Relaxed structures: Zr2Co2Sn

Films of Zr2Co2Sn were cut with (100) or (110) faces. Each has the bulk's composition, and bare surfaces. Indices refer to the conventional cell of the ordered crystal (Cmmm). The in-plane lattice was held at the bulk's, and all atoms relaxed.

Zr2Co2Sn (Cmmm), relaxed in r2SCAN+rVV10:
{"group": "Cmmm", "cell": {"a": 3.943, "b": 13.41, "c": 3.26}, "sites": [["Co", "4j", 0, 0.3101, 0.5], ["Sn", "2c", 0, 0.5, 0.5], ["Zr", "4i", 0, 0.1475, 0]]}

The (100) surface of Zr2Co2Sn (Cmmm), 7.8 Å film, relaxed in r2SCAN:
20
Lattice="13.4563 0 0 0 3.2694 0 0 0 18.8135" pbc="T T F"
Sn 0 1.635 6.327
Co 2.555 1.635 6.495
Co 10.902 1.635 6.495
Zr 4.557 0 6.63
Zr 8.899 0 6.63
Sn 6.728 1.635 8.277
Zr 1.888 0 8.402
Zr 11.568 0 8.402
Co 4.132 1.635 8.447
Co 9.324 1.635 8.447
Zr 4.84 0 10.412
Zr 8.616 0 10.412
Co 2.596 1.635 10.367
Co 10.86 1.635 10.367
Sn 0 1.635 10.537
Zr 2.171 0 12.184
Zr 11.285 0 12.184
Co 4.174 1.635 12.319
Co 9.283 1.635 12.319
Sn 6.728 1.635 12.487

The (100) surface of Zr2Co2Sn (Cmmm), 7.8 Å film, relaxed in PBEsol:
20
Lattice="13.3699 0 0 0 3.2854 0 0 0 18.8135" pbc="T T F"
Sn 0 1.643 6.365
Co 2.537 1.643 6.549
Co 10.833 1.643 6.549
Zr 4.523 0 6.688
Zr 8.847 0 6.688
Sn 6.685 1.643 8.293
Zr 1.848 0 8.42
Zr 11.522 0 8.42
Co 4.097 1.643 8.476
Co 9.273 1.643 8.476
Co 2.588 1.643 10.337
Co 10.782 1.643 10.337
Zr 4.837 0 10.393
Zr 8.533 0 10.393
Sn 0 1.643 10.521
Zr 2.162 0 12.126
Zr 11.208 0 12.126
Co 4.148 1.643 12.265
Co 9.222 1.643 12.265
Sn 6.685 1.643 12.448

The (100) surface of Zr2Co2Sn (Cmmm), 7.8 Å film, relaxed in r2SCAN+rVV10:
20
Lattice="13.4116 0 0 0 3.2605 0 0 0 18.8135" pbc="T T F"
Sn 0 1.63 6.336
Co 2.551 1.63 6.497
Co 10.861 1.63 6.497
Zr 4.555 0 6.631
Zr 8.857 0 6.631
Sn 6.706 1.63 8.294
Zr 1.883 0 8.403
Zr 11.529 0 8.403
Co 4.119 1.63 8.449
Co 9.293 1.63 8.449
Zr 4.823 0 10.41
Zr 8.588 0 10.41
Co 2.587 1.63 10.365
Co 10.825 1.63 10.365
Sn 0 1.63 10.519
Zr 2.151 0 12.182
Zr 11.26 0 12.182
Co 4.155 1.63 12.316
Co 9.257 1.63 12.316
Sn 6.706 1.63 12.478

The (110) surface of Zr2Co2Sn (Cmmm), 14.9 Å film, relaxed in r2SCAN:
20
Lattice="3.2694 0 0 0 7.0135 0 0 0 26.7957" pbc="T T F"
Zr 0 4.886 6.583
Co 1.635 2.968 7.007
Sn 1.635 0.462 7.596
Co 1.635 5.027 8.431
Zr 0 2.888 9.056
Zr 0 6.177 10.167
Co 1.635 4.069 10.763
Sn 1.635 1.608 11.506
Co 1.635 6.167 12.225
Zr 0 4.081 12.823
Zr 0 0.266 13.973
Co 1.635 5.193 14.571
Sn 1.635 2.74 15.29
Co 1.635 0.279 16.032
Zr 0 5.184 16.629
Zr 0 1.459 17.74
Co 1.635 6.334 18.364
Sn 1.635 3.886 19.199
Co 1.635 1.38 19.789
Zr 0 6.475 20.213

The (110) surface of Zr2Co2Sn (Cmmm), 14.9 Å film, relaxed in PBEsol:
20
Lattice="3.2854 0 0 0 6.9598 0 0 0 26.7957" pbc="T T F"
Zr 0 4.872 6.715
Co 1.643 2.98 7.133
Sn 1.643 0.493 7.697
Co 1.643 5.022 8.533
Zr 0 2.872 9.152
Zr 0 6.18 10.225
Co 1.643 4.079 10.803
Sn 1.643 1.607 11.542
Co 1.643 6.107 12.259
Zr 0 4.029 12.837
Zr 0 0.285 13.958
Co 1.643 5.167 14.537
Sn 1.643 2.707 15.254
Co 1.643 0.235 15.993
Zr 0 5.094 16.571
Zr 0 1.442 17.644
Co 1.643 6.252 18.263
Sn 1.643 3.821 19.099
Co 1.643 1.334 19.663
Zr 0 6.401 20.08

The (110) surface of Zr2Co2Sn (Cmmm), 14.9 Å film, relaxed in r2SCAN+rVV10:
20
Lattice="3.2605 0 0 0 6.9896 0 0 0 26.7957" pbc="T T F"
Zr 0 4.877 6.598
Co 1.63 2.961 7.023
Sn 1.63 0.465 7.621
Co 1.63 5.011 8.45
Zr 0 2.877 9.073
Zr 0 6.165 10.178
Co 1.63 4.059 10.772
Sn 1.63 1.604 11.513
Co 1.63 6.144 12.231
Zr 0 4.059 12.828
Zr 0 0.273 13.968
Co 1.63 5.178 14.565
Sn 1.63 2.729 15.283
Co 1.63 0.273 16.023
Zr 0 5.157 16.618
Zr 0 1.455 17.723
Co 1.63 6.311 18.346
Sn 1.63 3.868 19.175
Co 1.63 1.372 19.773
Zr 0 6.445 20.197
